Relaxed structures: Ti3TlC

One point defect at a time was put into Ti3TlC: C vacancy; Tl vacancy. The perfect cell has 35 atoms. Its lattice was held, and the atoms relaxed.

A neutral C vacancy in Ti3TlC (Pm-3m), 35-atom cell, relaxed in PBEsol (VASP):
{"group": "R-3", "cell": {"a": 15.75, "c": 7.291}, "sites": [["C", "18f", 0.0471, 0.2369, 0.1687], ["Ti", "9e", 0, 0.5, 0], ["Ti", "18f", 0.0232, 0.1165, 0.335], ["Ti", "18f", 0.0233, 0.6186, 0.3328], ["Ti", "18f", 0.0714, 0.8577, 0.0002], ["Tl", "3a", 0, 0, 0], ["Tl", "18f", 0.0476, 0.2379, 0.6658]]}

A neutral Tl vacancy in Ti3TlC (Pm-3m), 35-atom cell, relaxed in PBEsol (VASP):
{"group": "R-3", "cell": {"a": 15.75, "c": 7.291}, "sites": [["C", "3b", 0, 0, 0.5], ["C", "18f", 0.0474, 0.237, 0.1659], ["Ti", "9e", 0, 0.5, 0], ["Ti", "18f", 0.0235, 0.1175, 0.3296], ["Ti", "18f", 0.0239, 0.6194, 0.3328], ["Ti", "18f", 0.0708, 0.8585, 0.9998], ["Tl", "18f", 0.0478, 0.2377, 0.6664]]}
